Relaxed structures: Co4InSe8

One point defect at a time was put into Co4InSe8: Co vacancy; In-on-Co antisite; Se vacancy (4-fold site). The perfect cell has 26 atoms. Its lattice was held, and the atoms relaxed.

Co4InSe8 (F-43m), relaxed in r2SCAN:
{"group": "F-43m", "cell": {"a": 10.232}, "sites": [["Co", "16e", 0.1206, 0.1206, 0.3794], ["In", "4a", 0, 0, 0], ["Se", "16e", 0.1093, 0.1093, 0.6093], ["Se", "16e", 0.1434, 0.1434, 0.1434]]}

Co4InSe8 (F-43m), relaxed in PBEsol:
{"group": "F-43m", "cell": {"a": 10.149}, "sites": [["Co", "16e", 0.121, 0.121, 0.621], ["In", "4a", 0, 0, 0], ["Se", "16e", 0.1083, 0.1083, 0.3917], ["Se", "16e", 0.1448, 0.1448, 0.8552]]}

Co4InSe8 (F-43m), relaxed in r2SCAN+rVV10:
{"group": "F-43m", "cell": {"a": 10.174}, "sites": [["Co", "16e", 0.1207, 0.1207, 0.3793], ["In", "4a", 0, 0, 0], ["Se", "16e", 0.1104, 0.1104, 0.6104], ["Se", "16e", 0.1434, 0.1434, 0.1434]]}

A neutral Co vacancy in Co4InSe8 (F-43m), 26-atom cell, relaxed in r2SCAN:
25
Lattice="5.1162 -5.1162 0 5.1162 5.1162 0 0 0 10.2325" pbc="T T T"
Se 6.219 -1.103 1.112
Se 3.993 1.124 1.111
Co 3.865 -1.239 1.25
Co 6.355 1.251 1.25
Se 3.642 -3.642 1.435
Se 1.437 -1.437 1.445
Se 3.622 -1.458 3.63
Se 6.574 1.494 3.63
Co 1.2 -1.2 3.878
Se 1.403 1.065 4.051
Se 4.051 3.714 4.051
In 5.038 0.078 5.016
Se 1.122 -1.122 6.239
Co 6.338 -3.876 6.322
Co 8.993 -1.222 6.322
Se 4.058 -4.058 6.448
Se 6.54 -1.423 6.524
Se 3.639 1.477 6.627
Se 6.588 -3.625 8.759
Se 8.741 -1.472 8.759
Co 6.339 -1.223 8.984
Co 3.874 1.243 9.001
Se 3.994 -1.106 9.114
Se 6.222 1.122 9.114
In 5.065 -5.065 10.187

A neutral Co vacancy in Co4InSe8 (F-43m), 26-atom cell, relaxed in PBEsol:
25
Lattice="5.0743 -5.0743 0 5.0743 5.0743 0 0 0 10.1485" pbc="T T T"
Se 6.165 -1.091 1.092
Se 3.986 1.088 1.101
Co 3.839 -1.252 1.251
Co 6.326 1.235 1.251
Se 3.621 -3.621 1.445
Se 1.451 -1.451 1.445
Se 3.591 -1.5 3.599
Se 6.574 1.483 3.599
Co 1.199 -1.199 3.836
Se 1.4 1.064 4.013
Se 4.01 3.674 4.013
In 4.972 0.102 4.955
Se 1.081 -1.081 6.168
Co 6.269 -3.818 6.263
Co 8.892 -1.195 6.263
Se 4.006 -4.006 6.434
Se 6.478 -1.404 6.483
Se 3.583 1.492 6.58
Se 6.546 -3.576 8.668
Se 8.65 -1.472 8.668
Co 6.289 -1.215 8.905
Co 3.837 1.237 8.923
Se 3.967 -1.089 9.058
Se 6.163 1.107 9.058
In 5.038 -5.038 10.089

A neutral Co vacancy in Co4InSe8 (F-43m), 26-atom cell, relaxed in r2SCAN+rVV10:
25
Lattice="5.0872 -5.0872 0 5.0872 5.0872 0 0 0 10.1745" pbc="T T T"
Se 6.209 -1.122 1.121
Se 3.975 1.112 1.117
Co 3.857 -1.253 1.251
Co 6.34 1.23 1.251
Se 3.644 -3.644 1.436
Se 1.446 -1.446 1.442
Se 3.619 -1.488 3.628
Se 6.575 1.468 3.628
Co 1.202 -1.202 3.853
Se 1.363 1.081 4.006
Se 4.006 3.724 4.006
In 4.991 0.096 4.978
Se 1.111 -1.111 6.209
Co 6.282 -3.836 6.28
Co 8.924 -1.195 6.28
Se 4 -4 6.414
Se 6.485 -1.398 6.488
Se 3.604 1.483 6.581
Se 6.549 -3.604 8.705
Se 8.691 -1.462 8.705
Co 6.302 -1.214 8.935
Co 3.849 1.238 8.945
Se 3.959 -1.111 9.057
Se 6.198 1.128 9.057
In 5.057 -5.057 10.127

A neutral In-on-Co antisite in Co4InSe8 (F-43m), 26-atom cell, relaxed in r2SCAN:
26
Lattice="5.1162 -5.1162 0 5.1162 5.1162 0 0 0 10.2325" pbc="T T T"
Se 6.181 -1.065 1.069
Se 3.941 1.175 1.093
Se 3.568 -3.568 1.239
Co 3.828 -1.169 1.164
Co 6.285 1.288 1.164
Se 1.413 -1.413 1.447
Se 3.624 -1.289 3.572
Se 6.405 1.493 3.572
Co 1.255 -1.255 3.891
In 3.925 -3.925 3.958
Se 1.437 1.107 4.051
Se 4.009 3.679 4.051
In 5.12 -0.003 5.141
Se 1.153 -1.153 6.249
Co 1.296 1.197 6.405
Co 3.919 3.821 6.405
Se 4.042 -4.042 6.621
Se 6.607 -1.491 6.575
Se 3.68 1.436 6.641
Se 1.497 1.476 8.78
Se 3.64 3.619 8.78
Co 6.344 -1.227 8.968
Co 3.874 1.243 8.997
Se 3.986 -1.096 9.066
Se 6.212 1.131 9.066
In 5.084 -5.084 10.175

A neutral In-on-Co antisite in Co4InSe8 (F-43m), 26-atom cell, relaxed in PBEsol:
26
Lattice="5.0743 -5.0743 0 5.0743 5.0743 0 0 0 10.1485" pbc="T T T"
Se 6.112 -1.038 1.047
Se 3.911 1.163 1.084
Se 3.515 -3.515 1.228
Co 3.787 -1.158 1.16
Co 6.232 1.288 1.16
Se 1.407 -1.407 1.447
Se 3.573 -1.279 3.521
Se 6.353 1.501 3.521
In 3.908 -3.908 3.932
Co 1.243 -1.243 3.852
Se 1.465 1.096 4.028
Se 3.978 3.609 4.028
In 5.078 -0.004 5.092
Se 1.127 -1.127 6.177
Co 1.292 1.194 6.353
Co 3.881 3.782 6.353
Se 6.569 -1.494 6.536
Se 4.024 -4.024 6.597
Se 3.64 1.434 6.603
Se 1.5 1.477 8.695
Se 3.597 3.574 8.695
Co 6.296 -1.222 8.889
Co 3.842 1.232 8.927
Se 3.964 -1.083 8.997
Se 6.157 1.11 8.997
In 5.033 -5.033 10.086

A neutral In-on-Co antisite in Co4InSe8 (F-43m), 26-atom cell, relaxed in r2SCAN+rVV10:
26
Lattice="5.0872 -5.0872 0 5.0872 5.0872 0 0 0 10.1745" pbc="T T T"
Se 6.156 -1.068 1.075
Se 3.905 1.182 1.101
Se 3.546 -3.546 1.235
Co 3.804 -1.16 1.159
Co 6.247 1.284 1.159
Se 1.403 -1.403 1.439
Se 3.603 -1.284 3.552
Se 6.371 1.484 3.552
In 3.911 -3.911 3.944
Co 1.246 -1.246 3.865
Se 1.444 1.117 4.011
Se 3.97 3.644 4.011
In 5.093 -0.006 5.111
Se 1.156 -1.156 6.221
Co 1.29 1.193 6.367
Co 3.894 3.797 6.367
Se 6.571 -1.484 6.538
Se 4.005 -4.005 6.596
Se 3.661 1.426 6.602
Se 1.49 1.466 8.731
Se 3.621 3.597 8.731
Co 6.31 -1.223 8.916
Co 3.853 1.234 8.948
Se 3.953 -1.102 9.003
Se 6.19 1.134 9.003
In 5.053 -5.053 10.118

A neutral Se vacancy (4-fold site) in Co4InSe8 (F-43m), 26-atom cell, relaxed in r2SCAN:
25
Lattice="5.1162 -5.1162 0 5.1162 5.1162 0 0 0 10.2325" pbc="T T T"
Se 6.179 -1.063 1.084
Se 3.944 1.172 1.109
Co 3.838 -1.18 1.279
Co 6.297 1.278 1.279
Se 3.605 -3.605 1.459
Se 1.438 -1.438 1.494
Se 3.742 -1.443 3.746
Se 6.56 1.374 3.746
Co 3.886 -3.886 3.803
Co 1.287 -1.287 3.904
Se 1.141 1.109 3.946
Se 4.008 3.975 3.946
In 5.624 -0.508 5.693
Se 4.031 -4.031 6.159
Se 1.158 -1.158 6.229
Co 1.277 1.117 6.279
Co 3.999 3.839 6.279
Se 3.681 1.436 6.497
Se 6.499 -3.521 8.633
Se 8.638 -1.382 8.633
Co 6.236 -1.12 9.002
Co 3.775 1.341 8.968
Se 3.904 -1.02 9.112
Se 6.136 1.212 9.112
In 5.077 -5.077 10.15

A neutral Se vacancy (4-fold site) in Co4InSe8 (F-43m), 26-atom cell, relaxed in PBEsol:
25
Lattice="5.0743 -5.0743 0 5.0743 5.0743 0 0 0 10.1485" pbc="T T T"
Se 6.111 -1.037 1.019
Se 3.903 1.171 1.096
Co 3.807 -1.164 1.271
Co 6.238 1.267 1.271
Se 3.552 -3.552 1.453
Se 1.445 -1.445 1.525
Co 3.849 -3.849 3.748
Se 3.713 -1.439 3.725
Se 6.513 1.361 3.725
Co 1.28 -1.28 3.909
Se 1.119 1.098 3.908
Se 3.977 3.956 3.908
In 5.657 -0.583 5.789
Se 4.012 -4.012 6.081
Se 1.157 -1.157 6.193
Co 1.287 1.103 6.222
Co 3.971 3.787 6.222
Se 3.65 1.425 6.455
Se 6.449 -3.463 8.523
Se 8.537 -1.375 8.523
Co 6.177 -1.103 8.841
Co 3.725 1.349 8.897
Se 3.863 -0.983 9.045
Se 6.057 1.211 9.045
In 5.04 -5.04 10.067

A neutral Se vacancy (4-fold site) in Co4InSe8 (F-43m), 26-atom cell, relaxed in r2SCAN+rVV10:
25
Lattice="5.0872 -5.0872 0 5.0872 5.0872 0 0 0 10.1745" pbc="T T T"
Se 6.156 -1.069 1.067
Se 3.904 1.183 1.114
Co 3.818 -1.17 1.272
Co 6.257 1.27 1.272
Se 3.58 -3.58 1.449
Se 1.429 -1.429 1.495
Se 3.732 -1.423 3.739
Se 6.51 1.355 3.739
Co 3.859 -3.859 3.775
Co 1.276 -1.276 3.892
Se 1.14 1.118 3.907
Se 3.969 3.947 3.907
In 5.636 -0.549 5.71
Se 3.999 -3.999 6.13
Se 1.156 -1.156 6.215
Co 1.275 1.119 6.239
Co 3.969 3.812 6.239
Se 3.673 1.414 6.45
Se 6.46 -3.5 8.577
Se 8.587 -1.372 8.577
Co 6.2 -1.113 8.919
Co 3.75 1.338 8.916
Se 3.867 -1.02 9.051
Se 6.107 1.22 9.051
In 5.049 -5.049 10.093
